Relaxed structures: BaSrSb2As2

In BaSrSb2As2, every Ba atom was replaced by Ca, Cs, La or Eu. Each began in the structure of BaSrSb2As2, and the atoms and the lattice relaxed within its symmetry.

BaSrSb2As2 (Pm), relaxed in r2SCAN (VASP):
{"group": "Pm", "cell": {"a": 4.563, "b": 4.315, "c": 9.671, "beta": 102.01}, "sites": [["As", "1a", 0.3749, 0, 0.7176], ["As", "1b", 0.4333, 0.5, 0.8582], ["Ba", "1a", 0.9985, 0, 0.0003], ["Sb", "1a", 0.6209, 0, 0.2998], ["Sb", "1b", 0.2051, 0.5, 0.3191], ["Sr", "1b", 0.8214, 0.5, 0.599]]}

CaSrSb2As2 (Pm), relaxed in r2SCAN (VASP):
{"group": "Pm", "cell": {"a": 4.402, "b": 4.268, "c": 9.102, "beta": 102.77}, "sites": [["As", "1a", 0.381, 0, 0.7326], ["As", "1b", 0.4476, 0.5, 0.8874], ["Ca", "1a", 0.9975, 0, 0.995], ["Sb", "1a", 0.621, 0, 0.2767], ["Sb", "1b", 0.1876, 0.5, 0.3011], ["Sr", "1b", 0.8193, 0.5, 0.6014]]}

CsSrSb2As2 (Pm), relaxed in r2SCAN (VASP):
{"group": "Pm", "cell": {"a": 4.816, "b": 4.064, "c": 10.575, "beta": 100.48}, "sites": [["As", "1a", 0.3644, 0, 0.6752], ["As", "1b", 0.4125, 0.5, 0.8229], ["Cs", "1a", 0.9908, 0, 0.0127], ["Sb", "1a", 0.6122, 0, 0.3137], ["Sb", "1b", 0.2413, 0.5, 0.3645], ["Sr", "1b", 0.8327, 0.5, 0.6051]]}

LaSrSb2As2 (started in Amm2), relaxed in r2SCAN (VASP):
{"group": "Pm", "cell": {"a": 4.34, "b": 4.437, "c": 9.162, "beta": 103.67}, "sites": [["As", "1a", 0.3798, 0, 0.7402], ["As", "1b", 0.4491, 0.5, 0.8796], ["La", "1a", 0.0077, 0, 0.9969], ["Sb", "1a", 0.6539, 0, 0.2902], ["Sb", "1b", 0.1559, 0.5, 0.2914], ["Sr", "1b", 0.8077, 0.5, 0.5957]]}

EuSrSb2As2 (Pm), spin-polarized, relaxed in r2SCAN (VASP):
{"group": "Pm", "cell": {"a": 4.42, "b": 4.286, "c": 9.108, "beta": 102.97}, "sites": [["As", "1a", 0.3797, 0, 0.7334], ["As", "1b", 0.45, 0.5, 0.8882], ["Eu", "1a", 0.0002, 0, 0.9949], ["Sb", "1a", 0.6236, 0, 0.281], ["Sb", "1b", 0.1839, 0.5, 0.2984], ["Sr", "1b", 0.8167, 0.5, 0.5981]]}

CaSrSb2As2 (Pm), held on the lattice of BaSrSb2As2, relaxed in PBEsol (our DFT code):
{"group": "Pm", "cell": {"a": 4.488, "b": 4.262, "c": 9.467, "beta": 102.36}, "sites": [["As", "1a", 0.3817, 0, 0.7354], ["As", "1b", 0.447, 0.5, 0.8863], ["Ca", "1a", 0.9982, 0, 0.9957], ["Sb", "1a", 0.6175, 0, 0.2724], ["Sb", "1b", 0.1911, 0.5, 0.3032], ["Sr", "1b", 0.8185, 0.5, 0.6011]]}

CaSrSb2As2 (Pm), held on the lattice of BaSrSb2As2, relaxed in r2SCAN (VASP):
{"group": "Pm", "cell": {"a": 4.562, "b": 4.314, "c": 9.672, "beta": 102.02}, "sites": [["As", "1a", 0.3832, 0, 0.7367], ["As", "1b", 0.4444, 0.5, 0.8819], ["Ca", "1a", 0.997, 0, 0.9975], ["Sb", "1a", 0.6113, 0, 0.275], ["Sb", "1b", 0.1979, 0.5, 0.3029], ["Sr", "1b", 0.8202, 0.5, 0.6001]]}
